Relaxed structures: La3NbO7

A uniaxial stress strained La3NbO7 along [010]. Positive strain is tensile. The atoms and the rest of the lattice relaxed, so that the only stress is the imposed one.

La3NbO7 (Cmcm), +0.8% uniaxial strain along [010], relaxed in HSE06 (VASP):
{"group": "Cmcm", "cell": {"a": 11.096, "b": 7.633, "c": 7.761}, "sites": [["La", "4a", 0, 0, 0], ["La", "8g", 0.2269, 0.2949, 0.25], ["Nb", "4b", 0, 0.5, 0], ["O", "4c", 0, 0.4399, 0.25], ["O", "8g", 0.1308, 0.0223, 0.25], ["O", "16h", 0.1242, 0.3159, 0.5309]]}

La3NbO7 (Cmcm), +0.8% uniaxial strain along [010], relaxed in PBEsol (VASP):
{"group": "Cmcm", "cell": {"a": 11.067, "b": 7.544, "c": 7.732}, "sites": [["La", "4a", 0, 0, 0], ["La", "8g", 0.2258, 0.2989, 0.25], ["Nb", "4b", 0, 0.5, 0], ["O", "4c", 0, 0.4352, 0.25], ["O", "8g", 0.13, 0.0246, 0.25], ["O", "16h", 0.125, 0.3137, 0.5338]]}

La3NbO7 (Cmcm), +0.8% uniaxial strain along [010], relaxed in r2SCAN (VASP):
{"group": "Cmcm", "cell": {"a": 11.152, "b": 7.617, "c": 7.775}, "sites": [["La", "4a", 0, 0, 0], ["La", "8g", 0.2264, 0.2981, 0.25], ["Nb", "4b", 0, 0.5, 0], ["O", "4c", 0, 0.4358, 0.25], ["O", "8g", 0.1304, 0.0244, 0.25], ["O", "16h", 0.1246, 0.3153, 0.5335]]}

La3NbO7 (Cmcm), +1.6% uniaxial strain along [010], relaxed in HSE06 (VASP):
{"group": "Cmcm", "cell": {"a": 11.067, "b": 7.693, "c": 7.757}, "sites": [["La", "4a", 0, 0, 0], ["La", "8g", 0.2274, 0.2931, 0.25], ["Nb", "4b", 0, 0.5, 0], ["O", "4c", 0, 0.4408, 0.25], ["O", "8g", 0.1311, 0.0215, 0.25], ["O", "16h", 0.1243, 0.3166, 0.5304]]}

La3NbO7 (Cmcm), +1.6% uniaxial strain along [010], relaxed in PBEsol (VASP):
{"group": "Cmcm", "cell": {"a": 11.036, "b": 7.604, "c": 7.729}, "sites": [["La", "4a", 0, 0, 0], ["La", "8g", 0.2262, 0.297, 0.25], ["Nb", "4b", 0, 0.5, 0], ["O", "4c", 0, 0.436, 0.25], ["O", "8g", 0.1303, 0.0238, 0.25], ["O", "16h", 0.1251, 0.3143, 0.5333]]}

La3NbO7 (Cmcm), +1.6% uniaxial strain along [010], relaxed in r2SCAN (VASP):
{"group": "Cmcm", "cell": {"a": 11.122, "b": 7.677, "c": 7.772}, "sites": [["La", "4a", 0, 0, 0], ["La", "8g", 0.2269, 0.2961, 0.25], ["Nb", "4b", 0, 0.5, 0], ["O", "4c", 0, 0.4367, 0.25], ["O", "8g", 0.1307, 0.0235, 0.25], ["O", "16h", 0.1246, 0.3159, 0.5329]]}

La3NbO7 (Cmcm), +2.4% uniaxial strain along [010], relaxed in HSE06 (VASP):
{"group": "Cmcm", "cell": {"a": 11.039, "b": 7.754, "c": 7.751}, "sites": [["La", "4a", 0, 0, 0], ["La", "8g", 0.2278, 0.2916, 0.25], ["Nb", "4b", 0, 0.5, 0], ["O", "4c", 0, 0.4415, 0.25], ["O", "8g", 0.1314, 0.0209, 0.25], ["O", "16h", 0.1244, 0.3174, 0.5301]]}

La3NbO7 (Cmcm), +2.4% uniaxial strain along [010], relaxed in PBEsol (VASP):
{"group": "Cmcm", "cell": {"a": 11.006, "b": 7.664, "c": 7.725}, "sites": [["La", "4a", 0, 0, 0], ["La", "8g", 0.2267, 0.2952, 0.25], ["Nb", "4b", 0, 0.5, 0], ["O", "4c", 0, 0.4367, 0.25], ["O", "8g", 0.1306, 0.0229, 0.25], ["O", "16h", 0.1252, 0.315, 0.5328]]}

La3NbO7 (Cmcm), +2.4% uniaxial strain along [010], relaxed in r2SCAN (VASP):
{"group": "Cmcm", "cell": {"a": 11.092, "b": 7.738, "c": 7.768}, "sites": [["La", "4a", 0, 0, 0], ["La", "8g", 0.2272, 0.2946, 0.25], ["Nb", "4b", 0, 0.5, 0], ["O", "4c", 0, 0.4375, 0.25], ["O", "8g", 0.131, 0.0228, 0.25], ["O", "16h", 0.1247, 0.3166, 0.5325]]}

La3NbO7 (Cmcm), +2.4% uniaxial strain along [010], other dimensions held, relaxed in HSE06 (VASP):
{"group": "Cmcm", "cell": {"a": 11.124, "b": 7.754, "c": 7.767}, "sites": [["La", "4a", 0, 0, 0], ["La", "8g", 0.2279, 0.2913, 0.25], ["Nb", "4b", 0, 0.5, 0], ["O", "4c", 0, 0.443, 0.25], ["O", "8g", 0.1314, 0.0206, 0.25], ["O", "16h", 0.1241, 0.3173, 0.5292]]}

La3NbO7 (Cmcm), +2.4% uniaxial strain along [010], other dimensions held, relaxed in PBEsol (VASP):
{"group": "Cmcm", "cell": {"a": 11.098, "b": 7.664, "c": 7.734}, "sites": [["La", "4a", 0, 0, 0], ["La", "8g", 0.2267, 0.2952, 0.25], ["Nb", "4b", 0, 0.5, 0], ["O", "4c", 0, 0.4378, 0.25], ["O", "8g", 0.1306, 0.0229, 0.25], ["O", "16h", 0.1248, 0.3151, 0.5323]]}

La3NbO7 (Cmcm), +2.4% uniaxial strain along [010], other dimensions held, relaxed in r2SCAN (VASP):
{"group": "Cmcm", "cell": {"a": 11.184, "b": 7.738, "c": 7.778}, "sites": [["La", "4a", 0, 0, 0], ["La", "8g", 0.2271, 0.2947, 0.25], ["Nb", "4b", 0, 0.5, 0], ["O", "4c", 0, 0.4385, 0.25], ["O", "8g", 0.1311, 0.0228, 0.25], ["O", "16h", 0.1244, 0.3167, 0.5319]]}
